Computed properties of In7GaAs4Sb4 (Pm)

The starting structure is that of InSb (F-43m), with 1/2 of the Sb replaced by As and 1/8 of the In replaced by Ga in one ordered arrangement.

r2SCAN: meta-GGA DFT (VASP), gave the structure
PBEsol: plane-wave DFT (VASP), relaxed for itself
PET-OMat-S: machine-learned potential, relaxed for itself

Computing times, on virtual CPUs of a shared Intel Xeon server
Method | k-points | One run
r2SCAN (VASP) | 4×6×2 | not given
r2SCAN (GPAW) | 4×6×2 | 17 min on 8 CPUs
PBEsol (VASP) | 4×6×2 | not given
PET-OMat-S | n/a | under 1 s on 1 CPU
One run is the wall time to compute the 16-atom cell from scratch, at fixed geometry with those k-points, plus any analysis of its bands, orbitals and charges, which differs between methods.

The crystal is monoclinic (Pm). Its primitive cell in fractional coordinates:
a, b, c = 7.699, 4.438, 14.762 Å; α, β, γ = 90°, 100.08°, 90°
Ga 0.0108 0.5 0.5016
As 0.1738 0 0.5523
As 0.1911 0.5 0.0674
As 0.6881 0 0.0674
As 0.4337 0 0.3086
In 0.0052 0 0.0126
In 0.7396 0 0.2507
In 0.4848 0 0.4913
In 0.7491 0.5 0.7489
In 0.2442 0 0.7356
In 0.5023 0.5 0.0086
In 0.26 0.5 0.2485
Sb 0.9442 0 0.818
Sb 0.9435 0.5 0.3192
Sb 0.6966 0.5 0.5562
Sb 0.433 0.5 0.813

Ga has 2 As at 2.59 and 2 Sb at 2.65 to 2.68 Å.

At 0 K, PET-OMat-S finds no imaginary vibration in a supercell of 32 atoms.

Formation energy (eV/atom): r2SCAN gives −0.285, PBEsol gives −0.113, PET-OMat-S gives −0.155
Volume per atom (Å³): r2SCAN gives 31.04, PBEsol gives 30.64, PET-OMat-S gives 32.24
Bulk modulus (GPa): PET-OMat-S gives 43

It has no band gap in r2SCAN.